Trigonal SnZnS2 from first principles

SnZnS2 was modelled from SnHgS2 (P-3m1) by replacing Hg by Zn.

The geometry is from PBEsol (VASP, 450 eV cutoff) under symmetry constraints. Values from the machine-learned potential PET-OMat-S and r2SCAN (VASP) follow a separate relaxation.

Computing times, on virtual CPUs of a shared Intel Xeon server
Method | k-points | One run
PBEsol (VASP) | 11×11×4 | 27 s on 1 CPU
r2SCAN (VASP) | 11×11×4 | 3.2 min on 1 CPU
MVS (VASP) | 11×11×4 | 3.4 min on 1 CPU
HSE06 (VASP) | 6×6×2 | 2.3 min on 4 CPUs
PET-OMat-S | n/a | under 1 s on 1 CPU
One run is the wall time to compute the 4-atom cell from scratch, at fixed geometry with those k-points, plus any analysis of its bands, orbitals and charges, which differs between methods.

An atom moved by 0.8 Å as the cell relaxed, so its bonds may not be those that it was built with. The cell's proportions changed by 39% as it relaxed. A machine-learned potential finds that this structure, once disturbed, distorts and gains at least 147 meV per atom. The formation energy's elemental references include the S8 molecule.

data_SnZnS2
_symmetry_space_group_name_H-M 'P-3m1'
_symmetry_Int_Tables_number 164
_cell_length_a 3.73
_cell_length_b 3.73
_cell_length_c 6.553
_cell_angle_alpha 90
_cell_angle_beta 90
_cell_angle_gamma 120
loop_
_atom_site_label
_atom_site_fract_x
_atom_site_fract_y
_atom_site_fract_z
S1 0.3333 0.6667 0.2082
Sn1 0 0 0.5
Zn1 0 0 0

Property | PBEsol | PET-OMat-S | r2SCAN
Formation energy (eV/atom) | −0.426 | −0.390 | −0.441
Volume per atom (Å³) | 19.74 | 20.78 | 20.35
Bulk modulus (GPa) | 71 | 64 | n/a
Shear modulus (GPa) | 29 | 18 | n/a
Debye temperature from elasticity (K) | 290 | 230 | n/a
Highest TO phonon at Γ (cm⁻¹) | 248 | 236 | n/a

It has no band gap in PBEsol.

At 0 K, PBEsol finds it unstable, with imaginary vibration at the zone centre (down to 51i cm⁻¹), though local-orbital PBEsol in the program SIESTA finds no imaginary vibration at the zone centre.